Relaxed structures: InGaAs2

One point defect at a time was put into InGaAs2: Ga vacancy (site 2 of 2); Ga-on-In antisite (site 3 of 3). The perfect cell has 32 atoms. Its lattice was held, and the atoms relaxed.

InGaAs2 (Amm2), relaxed in r2SCAN:
{"group": "Amm2", "cell": {"a": 4.157, "b": 16.652, "c": 11.788}, "sites": [["As", "2a", 0, 0, 0.2738], ["As", "2a", 0, 0, 0.7459], ["As", "4d", 0, 0.2441, 0.2409], ["As", "4e", 0.5, 0.1275, 0.0072], ["As", "4e", 0.5, 0.1348, 0.4934], ["Ga", "4d", 0, 0.1299, 0.376], ["Ga", "4e", 0.5, 0.2482, 0.1237], ["In", "2b", 0.5, 0, 0.1384], ["In", "2b", 0.5, 0, 0.6125], ["In", "4d", 0, 0.1287, 0.8735]]}

A neutral Ga vacancy (site 2 of 2) in InGaAs2 (Amm2), 32-atom cell, relaxed in r2SCAN:
31
Lattice="-8.3131 0 0 4.1565 -8.3259 5.8941 -4.1565 8.3259 5.8941" pbc="T T T"
As -4.157 0.01 3.024
As 0 -0.005 3.025
As 0 -4.279 3.069
As -4.157 4.234 3.077
As -8.313 4.252 3.081
Ga -6.185 -4.188 4.383
Ga -2.128 -4.188 4.383
Ga -6.238 4.141 4.488
Ga -2.075 4.141 4.488
In -6.238 0.054 4.634
In -2.075 0.054 4.634
As -2.094 -6.21 5.78
As 2.094 -6.21 5.78
As -10.402 6.217 5.794
As -6.224 6.217 5.794
As -6.233 -2.25 5.975
As -2.08 -2.25 5.975
As -6.293 2.25 6.105
As -2.02 2.25 6.105
Ga -4.157 2.153 7.328
In -4.157 -6.19 7.399
In 0 -6.194 7.356
Ga -4.157 -2.166 7.362
Ga 0 -2.146 7.398
In -8.313 6.173 7.39
In -4.157 6.172 7.4
As -8.313 0.146 8.349
As -4.157 -0.002 8.576
As -8.313 3.974 8.838
In -6.323 0.003 10.079
In -1.99 0.003 10.079

A neutral Ga vacancy (site 2 of 2) in InGaAs2 (Amm2), 32-atom cell, relaxed in PBE:
31
Lattice="-8.425 0 0 4.2125 -8.4408 5.9741 -4.2125 8.4408 5.9741" pbc="T T T"
As 0 -4.343 3.101
As -4.213 0.013 3.064
As 0 -0.004 3.062
As -8.425 4.311 3.12
As -4.213 4.289 3.119
Ga -6.263 -4.24 4.438
Ga -2.162 -4.24 4.438
Ga -6.322 4.183 4.556
Ga -2.103 4.183 4.556
In -6.323 0.064 4.694
In -2.103 0.064 4.694
As -2.122 -6.293 5.856
As 2.122 -6.293 5.856
As -10.539 6.297 5.874
As -6.311 6.297 5.874
As -6.32 -2.271 6.054
As -2.105 -2.271 6.054
As -6.413 2.274 6.207
As -2.012 2.274 6.207
Ga -4.213 2.18 7.398
In -4.213 -6.272 7.497
In 0 -6.278 7.454
Ga -4.213 -2.189 7.464
Ga 0 -2.168 7.51
In -8.425 6.252 7.504
In -4.213 6.256 7.502
As -8.425 0.17 8.457
As -4.213 0.004 8.697
As -8.425 4.001 8.94
In -6.414 0.001 10.218
In -2.011 0.001 10.218

A neutral Ga-on-In antisite (site 3 of 3) in InGaAs2 (Amm2), 32-atom cell, relaxed in r2SCAN:
{"group": "Imm2", "cell": {"a": 8.313, "b": 16.652, "c": 11.788}, "sites": [["As", "4c", 0.2396, 0.5, 0.0157], ["As", "4c", 0.2496, 0.5, 0.4963], ["As", "4d", 0, 0.1279, 0.2574], ["As", "4d", 0, 0.1345, 0.7402], ["As", "4d", 0, 0.3655, 0.2424], ["As", "4d", 0, 0.3785, 0.7663], ["As", "8e", 0.2491, 0.2459, 0.4919], ["Ga", "2b", 0, 0.5, 0.8898], ["Ga", "4d", 0, 0.2488, 0.3737], ["Ga", "4d", 0, 0.2519, 0.874], ["Ga", "8e", 0.248, 0.3709, 0.1228], ["In", "2a", 0, 0, 0.3876], ["In", "2a", 0, 0, 0.8625], ["In", "2b", 0, 0.5, 0.3622], ["In", "8e", 0.2467, 0.3726, 0.6268]]}

A neutral Ga-on-In antisite (site 3 of 3) in InGaAs2 (Amm2), 32-atom cell, relaxed in PBE:
{"group": "Imm2", "cell": {"a": 8.425, "b": 16.882, "c": 11.948}, "sites": [["As", "4c", 0.2398, 0.5, 0.0151], ["As", "4c", 0.2497, 0.5, 0.4967], ["As", "4d", 0, 0.1279, 0.2574], ["As", "4d", 0, 0.1341, 0.7405], ["As", "4d", 0, 0.3659, 0.2426], ["As", "4d", 0, 0.3783, 0.7657], ["As", "8e", 0.2492, 0.2459, 0.4921], ["Ga", "2b", 0, 0.5, 0.8891], ["Ga", "4d", 0, 0.2489, 0.3737], ["Ga", "4d", 0, 0.2518, 0.8739], ["Ga", "8e", 0.2481, 0.3711, 0.1228], ["In", "2a", 0, 0, 0.3872], ["In", "2a", 0, 0, 0.863], ["In", "2b", 0, 0.5, 0.3629], ["In", "8e", 0.2469, 0.3725, 0.6267]]}
